Relaxed structures: Mo4S7Te

One point defect at a time was put into Mo4S7Te: S vacancy (site 1 of 7); S vacancy (site 4 of 7); S vacancy (site 6 of 7). The perfect cell has 36 atoms. Its lattice was held, and the atoms relaxed.

Mo4S7Te (P3m1), relaxed in r2SCAN+D3(BJ):
{"group": "P3m1", "cell": {"a": 3.211, "c": 25.14}, "sites": [["Mo", "1a", 0, 0, 0.1328], ["Mo", "1a", 0, 0, 0.621], ["Mo", "1c", "2/3", "1/3", 0.3769], ["Mo", "1c", "2/3", "1/3", 0.8635], ["S", "1a", 0, 0, 0.3156], ["S", "1a", 0, 0, 0.4382], ["S", "1a", 0, 0, 0.8034], ["S", "1c", "2/3", "1/3", 0.0715], ["S", "1c", "2/3", "1/3", 0.1941], ["S", "1c", "2/3", "1/3", 0.5597], ["S", "1c", "2/3", "1/3", 0.6823], ["Te", "1a", 0, 0, 0.9411]]}

Mo4S7Te (P3m1), relaxed in rVV10:
{"group": "P3m1", "cell": {"a": 3.26, "c": 25.307}, "sites": [["Mo", "1a", 0, 0, 0.3792], ["Mo", "1a", 0, 0, 0.8668], ["Mo", "1c", "2/3", "1/3", 0.137], ["Mo", "1c", "2/3", "1/3", 0.623], ["S", "1a", 0, 0, 0.1975], ["S", "1a", 0, 0, 0.5612], ["S", "1a", 0, 0, 0.6847], ["S", "1c", "2/3", "1/3", 0.3174], ["S", "1c", "2/3", "1/3", 0.4409], ["S", "1c", "2/3", "1/3", 0.805], ["S", "1c", "2/3", "1/3", 0.9285], ["Te", "1a", 0, 0, 0.0585]]}

Mo4S7Te (P3m1), relaxed in r2SCAN+rVV10:
{"group": "P3m1", "cell": {"a": 3.215, "c": 25.313}, "sites": [["Mo", "1a", 0, 0, 0.379], ["Mo", "1a", 0, 0, 0.8672], ["Mo", "1c", "2/3", "1/3", 0.1364], ["Mo", "1c", "2/3", "1/3", 0.6231], ["S", "1a", 0, 0, 0.1962], ["S", "1a", 0, 0, 0.5622], ["S", "1a", 0, 0, 0.684], ["S", "1c", "2/3", "1/3", 0.3181], ["S", "1c", "2/3", "1/3", 0.4399], ["S", "1c", "2/3", "1/3", 0.8063], ["S", "1c", "2/3", "1/3", 0.9282], ["Te", "1a", 0, 0, 0.0593]]}

A neutral S vacancy (site 1 of 7) in Mo4S7Te (P3m1), 36-atom cell, relaxed in r2SCAN+D3(BJ):
{"group": "P31m", "cell": {"a": 5.561, "c": 25.14}, "sites": [["Mo", "1a", 0, 0, 0.1334], ["Mo", "1a", 0, 0, 0.6211], ["Mo", "2b", "1/3", "2/3", 0.1334], ["Mo", "2b", "1/3", "2/3", 0.621], ["Mo", "3c", 0, 0.3333, 0.8636], ["Mo", "3c", 0, 0.3365, 0.3762], ["S", "1a", 0, 0, 0.4345], ["S", "1a", 0, 0, 0.8035], ["S", "2b", "1/3", "2/3", 0.315], ["S", "2b", "1/3", "2/3", 0.4381], ["S", "2b", "1/3", "2/3", 0.8035], ["S", "3c", 0, 0.333, 0.1948], ["S", "3c", 0, 0.3331, 0.5598], ["S", "3c", 0, 0.3334, 0.0721], ["S", "3c", 0, 0.3334, 0.6823], ["Te", "1a", 0, 0, 0.9412], ["Te", "2b", "1/3", "2/3", 0.9412]]}

A neutral S vacancy (site 1 of 7) in Mo4S7Te (P3m1), 36-atom cell, relaxed in rVV10:
{"group": "P31m", "cell": {"a": 5.646, "c": 25.307}, "sites": [["Mo", "1a", 0, 0, 0.1341], ["Mo", "1a", 0, 0, 0.6209], ["Mo", "2b", "1/3", "2/3", 0.1342], ["Mo", "2b", "1/3", "2/3", 0.6208], ["Mo", "3c", 0, "1/3", 0.863], ["Mo", "3c", 0, 0.3378, 0.376], ["S", "1a", 0, 0, 0.4345], ["S", "1a", 0, 0, 0.8025], ["S", "2b", "1/3", "2/3", 0.3143], ["S", "2b", "1/3", "2/3", 0.4385], ["S", "2b", "1/3", "2/3", 0.8025], ["S", "3c", 0, 0.333, 0.5591], ["S", "3c", 0, 0.3331, 0.1959], ["S", "3c", 0, 0.3333, 0.0724], ["S", "3c", 0, 0.3334, 0.6826], ["Te", "1a", 0, 0, 0.9416], ["Te", "2b", "1/3", "2/3", 0.9416]]}

A neutral S vacancy (site 1 of 7) in Mo4S7Te (P3m1), 36-atom cell, relaxed in r2SCAN+rVV10:
{"group": "P31m", "cell": {"a": 5.569, "c": 25.313}, "sites": [["Mo", "1a", 0, 0, 0.1334], ["Mo", "1a", 0, 0, 0.6211], ["Mo", "2b", "1/3", "2/3", 0.1335], ["Mo", "2b", "1/3", "2/3", 0.621], ["Mo", "3c", 0, 0.3333, 0.8637], ["Mo", "3c", 0, 0.3367, 0.3762], ["S", "1a", 0, 0, 0.434], ["S", "1a", 0, 0, 0.8039], ["S", "2b", "1/3", "2/3", 0.3153], ["S", "2b", "1/3", "2/3", 0.4377], ["S", "2b", "1/3", "2/3", 0.8039], ["S", "3c", 0, 0.333, 0.1944], ["S", "3c", 0, 0.3331, 0.5602], ["S", "3c", 0, 0.3334, 0.0725], ["S", "3c", 0, 0.3334, 0.682], ["Te", "1a", 0, 0, 0.9408], ["Te", "2b", "1/3", "2/3", 0.9408]]}

A neutral S vacancy (site 4 of 7) in Mo4S7Te (P3m1), 36-atom cell, relaxed in r2SCAN+D3(BJ):
{"group": "P31m", "cell": {"a": 5.561, "c": 25.14}, "sites": [["Mo", "1a", 0, 0, 0.3771], ["Mo", "1a", 0, 0, 0.8634], ["Mo", "2b", "1/3", "2/3", 0.377], ["Mo", "2b", "1/3", "2/3", 0.8637], ["Mo", "3c", 0, 0.6639, 0.1318], ["Mo", "3c", 0, "2/3", 0.6217], ["S", "1a", 0, 0, 0.1902], ["S", "1a", 0, 0, 0.5605], ["S", "1a", 0, 0, 0.683], ["S", "2b", "1/3", "2/3", 0.0705], ["S", "2b", "1/3", "2/3", 0.1936], ["S", "2b", "1/3", "2/3", 0.5605], ["S", "2b", "1/3", "2/3", 0.683], ["S", "3c", 0, 0.6664, 0.8036], ["S", "3c", 0, 0.6666, 0.4384], ["S", "3c", 0, 0.6669, 0.3158], ["Te", "3c", 0, 0.6674, 0.9413]]}

A neutral S vacancy (site 4 of 7) in Mo4S7Te (P3m1), 36-atom cell, relaxed in rVV10:
{"group": "P31m", "cell": {"a": 5.646, "c": 25.307}, "sites": [["Mo", "1a", 0, 0, 0.377], ["Mo", "1a", 0, 0, 0.8632], ["Mo", "2b", "1/3", "2/3", 0.3769], ["Mo", "2b", "1/3", "2/3", 0.8635], ["Mo", "3c", 0, 0.6628, 0.1321], ["Mo", "3c", 0, 0.6667, 0.6215], ["S", "1a", 0, 0, 0.1907], ["S", "1a", 0, 0, 0.5598], ["S", "1a", 0, 0, 0.6833], ["S", "2b", "1/3", "2/3", 0.0703], ["S", "2b", "1/3", "2/3", 0.1946], ["S", "2b", "1/3", "2/3", 0.5598], ["S", "2b", "1/3", "2/3", 0.6833], ["S", "3c", 0, 0.6664, 0.803], ["S", "3c", 0, 0.6666, 0.4387], ["S", "3c", 0, 0.667, 0.3152], ["Te", "3c", 0, 0.6673, 0.942]]}

A neutral S vacancy (site 4 of 7) in Mo4S7Te (P3m1), 36-atom cell, relaxed in r2SCAN+rVV10:
{"group": "P31m", "cell": {"a": 5.569, "c": 25.313}, "sites": [["Mo", "1a", 0, 0, 0.3771], ["Mo", "1a", 0, 0, 0.8635], ["Mo", "2b", "1/3", "2/3", 0.377], ["Mo", "2b", "1/3", "2/3", 0.8637], ["Mo", "3c", 0, 0.6635, 0.1319], ["Mo", "3c", 0, 0.6667, 0.6218], ["S", "1a", 0, 0, 0.1898], ["S", "1a", 0, 0, 0.5609], ["S", "1a", 0, 0, 0.6827], ["S", "2b", "1/3", "2/3", 0.0709], ["S", "2b", "1/3", "2/3", 0.1934], ["S", "2b", "1/3", "2/3", 0.5609], ["S", "2b", "1/3", "2/3", 0.6827], ["S", "3c", 0, 0.6664, 0.804], ["S", "3c", 0, 0.6666, 0.438], ["S", "3c", 0, 0.6669, 0.3161], ["Te", "3c", 0, 0.6673, 0.9408]]}

A neutral S vacancy (site 6 of 7) in Mo4S7Te (P3m1), 36-atom cell, relaxed in r2SCAN+D3(BJ):
{"group": "P31m", "cell": {"a": 5.561, "c": 25.14}, "sites": [["Mo", "1a", 0, 0, 0.377], ["Mo", "1a", 0, 0, 0.8626], ["Mo", "2b", "1/3", "2/3", 0.3771], ["Mo", "2b", "1/3", "2/3", 0.8626], ["Mo", "3c", 0, 0.663, 0.6219], ["Mo", "3c", 0, 0.6667, 0.1324], ["S", "1a", 0, 0, 0.0711], ["S", "1a", 0, 0, 0.1937], ["S", "1a", 0, 0, 0.5639], ["S", "2b", "1/3", "2/3", 0.0711], ["S", "2b", "1/3", "2/3", 0.1937], ["S", "2b", "1/3", "2/3", 0.56], ["S", "2b", "1/3", "2/3", 0.6832], ["S", "3c", 0, 0.6665, 0.3158], ["S", "3c", 0, 0.6668, 0.8025], ["S", "3c", 0, 0.667, 0.4384], ["Te", "3c", 0, 0.6667, 0.9402]]}

A neutral S vacancy (site 6 of 7) in Mo4S7Te (P3m1), 36-atom cell, relaxed in rVV10:
{"group": "P31m", "cell": {"a": 5.646, "c": 25.307}, "sites": [["Mo", "1a", 0, 0, 0.3771], ["Mo", "1a", 0, 0, 0.8619], ["Mo", "2b", "1/3", "2/3", 0.3772], ["Mo", "2b", "1/3", "2/3", 0.8619], ["Mo", "3c", 0, 0.6617, 0.6219], ["Mo", "3c", 0, 0.6667, 0.1329], ["S", "1a", 0, 0, 0.0712], ["S", "1a", 0, 0, 0.1947], ["S", "1a", 0, 0, 0.5637], ["S", "2b", "1/3", "2/3", 0.0712], ["S", "2b", "1/3", "2/3", 0.1947], ["S", "2b", "1/3", "2/3", 0.5594], ["S", "2b", "1/3", "2/3", 0.6836], ["S", "3c", 0, 0.6665, 0.3154], ["S", "3c", 0, 0.6668, 0.8014], ["S", "3c", 0, 0.667, 0.4389], ["Te", "3c", 0, 0.6667, 0.9405]]}

A neutral S vacancy (site 6 of 7) in Mo4S7Te (P3m1), 36-atom cell, relaxed in r2SCAN+rVV10:
{"group": "P31m", "cell": {"a": 5.569, "c": 25.313}, "sites": [["Mo", "1a", 0, 0, 0.377], ["Mo", "1a", 0, 0, 0.8627], ["Mo", "2b", "1/3", "2/3", 0.3771], ["Mo", "2b", "1/3", "2/3", 0.8627], ["Mo", "3c", 0, 0.6627, 0.6219], ["Mo", "3c", 0, 0.6667, 0.1323], ["S", "1a", 0, 0, 0.0714], ["S", "1a", 0, 0, 0.1933], ["S", "1a", 0, 0, 0.5643], ["S", "2b", "1/3", "2/3", 0.0714], ["S", "2b", "1/3", "2/3", 0.1933], ["S", "2b", "1/3", "2/3", 0.5604], ["S", "2b", "1/3", "2/3", 0.6828], ["S", "3c", 0, 0.6666, 0.3161], ["S", "3c", 0, 0.6668, 0.8029], ["S", "3c", 0, 0.667, 0.438], ["Te", "3c", 0, 0.6667, 0.9398]]}
